Computed properties of Pb5C4Ge (I-4m2)

Pb5C4Ge was modelled from Si5C4Ge (I-4m2; itself made from SiC by substitution) by replacing Si by Pb.

The geometry is from r2SCAN (our DFT code, 500 eV cutoff) under symmetry constraints. Values from the hybrid HSE06 (our DFT code) and the machine-learned potential PET-MAD-S 1.6 follow a separate relaxation.

Computing times, on virtual CPUs of a shared Intel Xeon server
Method | k-points | One run
r2SCAN (our DFT code) | 8×8×8 | 3.3 min on 1 CPU
r2SCAN+rVV10 (VASP) | 8×8×8 | not given
MS-B86bl (VASP) | 8×8×8 | not given
HSE06 (our DFT code) | 8×8×8 | 2 min on 16 CPUs
PET-MAD-S 1.6 | n/a | under 1 s on 1 CPU
One run is the wall time to compute the 10-atom cell from scratch, at fixed geometry with those k-points, plus any analysis of its bands, orbitals and charges, which differs between methods.

The formation energy's elemental references include diamond-cubic C. HSE06 tends to make a metal's bands too wide and its moments too large, so a GGA is often nearer to measurement. The density of states is a broadened average over interpolated bands, and can be 20% or more from the value at the Fermi level itself.

Property | r2SCAN | HSE06 | PET-MAD-S 1.6
Formation energy (eV/atom) | 1.210 | 1.347 | 1.240
Volume per atom (Å³) | 21.16 | 20.76 | 21.27
Bulk modulus (GPa) | n/a | n/a | 68
Density of states at E_F (states/eV per atom) | 0.13 | 0.12 | n/a
Highest phonon at Γ (cm⁻¹) | 510 | n/a | 482

It has no band gap in r2SCAN. It has none in HSE06 either.

At 0 K, r2SCAN finds no imaginary vibration at the zone centre. In r2SCAN it is unstable against its elements.

data_Pb5C4Ge
_symmetry_space_group_name_H-M 'I-4m2'
_symmetry_Int_Tables_number 119
_cell_length_a 3.844
_cell_length_b 3.844
_cell_length_c 28.647
_cell_angle_alpha 90
_cell_angle_beta 90
_cell_angle_gamma 90
loop_
_atom_site_label
_atom_site_fract_x
_atom_site_fract_y
_atom_site_fract_z
C1 0 0 0.2955
C2 0 0 0.1127
Pb1 0 0.5 0.0672
Pb2 0.5 0 0.1593
Pb3 0 0.5 0.25
Ge1 0 0 0.5